Monoclinic SrCu3Ge2 from first principles

The starting structure is a calculated one from the Alexandria database (agm003424717).

How was it computed?
The geometry is from r2SCAN (500 eV cutoff) under symmetry constraints. Single-point runs followed with the hybrid HSE06. Values from PBEsol and the machine-learned potential PET-OMAD-S follow a separate relaxation.

Computing times, on virtual CPUs of a shared Intel Xeon server
Method | k-points | One run
r2SCAN | 7×5×7 | 2.4 min on 4 CPUs
PBEsol | 7×5×7 | 3.4 min on 1 CPU
r2SCAN+D3(BJ)-ATM | 7×5×7 | 3.1 min on 1 CPU
HSE06 | 7×5×7 | 2.2 min on 12 CPUs
PET-OMAD-S | n/a | under 1 s on 1 CPU
One run is the wall time to compute the 12-atom cell from scratch, at fixed geometry with those k-points, plus any analysis of its bands, orbitals and charges, which differs between methods.

HSE06 tends to make a metal's bands too wide and its moments too large, so a GGA is often nearer to measurement. The density of states is a broadened average over interpolated bands, and can be 20% or more from the value at the Fermi level itself.

Where are the atoms?
data_SrCu3Ge2
_symmetry_space_group_name_H-M 'C2/m'
_symmetry_Int_Tables_number 12
_cell_length_a 15.715
_cell_length_b 4.072
_cell_length_c 7.254
_cell_angle_alpha 90
_cell_angle_beta 114.11
_cell_angle_gamma 90
loop_
_atom_site_label
_atom_site_fract_x
_atom_site_fract_y
_atom_site_fract_z
Cu1 0.0302 0 0.3694
Cu2 0.3118 0 0.5471
Cu3 0.4141 0 0.3593
Ge1 0.1838 0 0.6564
Ge2 0.5227 0 0.1938
Sr1 0.1516 0 0.0725

What is known of its stability?
At 0 K, PBEsol finds no imaginary vibration at the zone centre.

What does the calculation predict?
Property | Method and value
Formation energy (eV/atom) | r2SCAN gives −0.283, PBEsol gives −0.290, PET-OMAD-S gives −0.299
Volume per atom (Å³) | r2SCAN gives 17.65, PBEsol gives 17.23, PET-OMAD-S gives 17.18
Bulk modulus (GPa) | PBEsol gives 80, PET-OMAD-S gives 74
Density of states within 0.4 eV of E_F (states/eV per atom) | r2SCAN gives 0.38, HSE06 gives 0.32, PBEsol gives 0.40
Shear modulus (GPa) | PBEsol gives 37, PET-OMAD-S gives 32
Debye temperature from elasticity (K) | PBEsol gives 299, PET-OMAD-S gives 281

It has no band gap in r2SCAN. It has none in HSE06 either.